Relaxed structures: WReS4

In WReS4 at 6 GPa, every W atom was replaced by V or Mo. Each began in the structure of WReS4, and the atoms and the lattice relaxed at 6 GPa within its symmetry.

WReS4 (P-6m2), at 6 GPa, relaxed in LDA (GPAW):
{"group": "P-6m2", "cell": {"a": 3.056, "c": 11.445}, "sites": [["Re", "1e", "2/3", "1/3", 0], ["S", "2g", 0, 0, 0.1377], ["S", "2i", "2/3", "1/3", 0.362], ["W", "1b", 0, 0, 0.5]]}

WReS4 (P-6m2), at 6 GPa, relaxed in vdW-DF-C09 (SIESTA):
{"group": "P-6m2", "cell": {"a": 3.089, "c": 11.518}, "sites": [["Re", "1e", "2/3", "1/3", 0], ["S", "2g", 0, 0, 0.139], ["S", "2i", "2/3", "1/3", 0.361], ["W", "1b", 0, 0, 0.5]]}

VReS4 (P-6m2), at 6 GPa, relaxed in r2SCAN+rVV10 (VASP):
{"group": "P-6m2", "cell": {"a": 3.113, "c": 11.239}, "sites": [["Re", "1e", "2/3", "1/3", 0], ["S", "2g", 0, 0, 0.1387], ["S", "2i", "2/3", "1/3", 0.3702], ["V", "1b", 0, 0, 0.5]]}

VReS4 (P-6m2), at 6 GPa, relaxed in rev-vdW-DF2 (VASP):
{"group": "P-6m2", "cell": {"a": 3.088, "c": 11.206}, "sites": [["Re", "1e", "2/3", "1/3", 0], ["S", "2g", 0, 0, 0.1428], ["S", "2i", "2/3", "1/3", 0.3683], ["V", "1b", 0, 0, 0.5]]}

VReS4 (P-6m2), at 6 GPa, relaxed in LDA (GPAW):
{"group": "P-6m2", "cell": {"a": 3.033, "c": 10.983}, "sites": [["Re", "1e", "2/3", "1/3", 0], ["S", "2g", 0, 0, 0.1448], ["S", "2i", "2/3", "1/3", 0.3667], ["V", "1b", 0, 0, 0.5]]}

VReS4 (P-6m2), at 6 GPa, relaxed in vdW-DF-C09 (SIESTA):
{"group": "P-6m2", "cell": {"a": 3.071, "c": 11.124}, "sites": [["Re", "1e", "2/3", "1/3", 0], ["S", "2g", 0, 0, 0.1447], ["S", "2i", "2/3", "1/3", 0.3661], ["V", "1b", 0, 0, 0.5]]}

MoReS4 (P-6m2), at 6 GPa, relaxed in r2SCAN+rVV10 (VASP):
{"group": "P-6m2", "cell": {"a": 3.126, "c": 11.602}, "sites": [["Mo", "1b", 0, 0, 0.5], ["Re", "1e", "2/3", "1/3", 0], ["S", "2g", 0, 0, 0.1338], ["S", "2i", "2/3", "1/3", 0.3653]]}

MoReS4 (P-6m2), at 6 GPa, relaxed in rev-vdW-DF2 (VASP):
{"group": "P-6m2", "cell": {"a": 3.099, "c": 11.622}, "sites": [["Mo", "1b", 0, 0, 0.5], ["Re", "1e", "2/3", "1/3", 0], ["S", "2g", 0, 0, 0.1373], ["S", "2i", "2/3", "1/3", 0.3637]]}

MoReS4 (P-6m2), at 6 GPa, relaxed in LDA (GPAW):
{"group": "P-6m2", "cell": {"a": 3.049, "c": 11.392}, "sites": [["Mo", "1b", 0, 0, 0.5], ["Re", "1e", "2/3", "1/3", 0], ["S", "2g", 0, 0, 0.1387], ["S", "2i", "2/3", "1/3", 0.362]]}

MoReS4 (P-6m2), at 6 GPa, relaxed in vdW-DF-C09 (SIESTA):
{"group": "P-6m2", "cell": {"a": 3.083, "c": 11.486}, "sites": [["Mo", "1b", 0, 0, 0.5], ["Re", "1e", "2/3", "1/3", 0], ["S", "2g", 0, 0, 0.1397], ["S", "2i", "2/3", "1/3", 0.3613]]}
